Relaxed structures: CoSi2

Films of CoSi2 with (110) faces were cut to different thicknesses. Each has the bulk's composition, and bare surfaces. The in-plane lattice was held at the bulk's, and all atoms relaxed.

The (110) surface of CoSi2 (P4/mmm), 3.8 Å film, spin-polarized, relaxed in PBEsol (Quantum ESPRESSO):
6
Lattice="5.078 0 0 0 3.8104 0 0 0 14.906" pbc="T T F"
Si 1.304 0 6.459
Si 3.774 0 6.459
Co 0 1.905 6.573
Co 0 0 8.333
Si 1.304 1.905 8.447
Si 3.774 1.905 8.447

The (110) surface of CoSi2 (P4/mmm), 5.7 Å film, spin-polarized, relaxed in PBEsol (Quantum ESPRESSO):
9
Lattice="5.078 0 0 0 3.8104 0 0 0 16.8121" pbc="T T F"
Si 1.283 0 6.375
Si 3.795 0 6.375
Co 0 1.905 6.663
Co 0 0 8.406
Si 1.393 1.905 8.406
Si 3.685 1.905 8.406
Co 0 1.905 10.149
Si 1.283 0 10.437
Si 3.795 0 10.437

The (110) surface of CoSi2 (P4/mmm), 7.6 Å film, spin-polarized, relaxed in PBEsol (Quantum ESPRESSO):
12
Lattice="5.078 0 0 0 3.8104 0 0 0 18.7181" pbc="T T F"
Si 1.29 0 6.387
Si 3.788 0 6.387
Co 0 1.905 6.662
Si 1.391 1.905 8.369
Si 3.687 1.905 8.369
Co 0 0 8.485
Co 0 1.905 10.233
Si 1.391 0 10.349
Si 3.687 0 10.349
Co 0 0 12.056
Si 1.29 1.905 12.331
Si 3.788 1.905 12.331

The (110) surface of CoSi2 (P4/mmm), 9.5 Å film, spin-polarized, relaxed in PBEsol (Quantum ESPRESSO):
15
Lattice="5.078 0 0 0 3.8104 0 0 0 20.6242" pbc="T T F"
Si 1.29 0 6.392
Si 3.788 0 6.392
Co 0 1.905 6.658
Si 1.389 1.905 8.37
Si 3.689 1.905 8.37
Co 0 0 8.487
Si 1.388 0 10.312
Si 3.69 0 10.312
Co 0 1.905 10.312
Co 0 0 12.137
Si 1.389 1.905 12.254
Si 3.689 1.905 12.254
Co 0 1.905 13.966
Si 1.29 0 14.232
Si 3.788 0 14.232
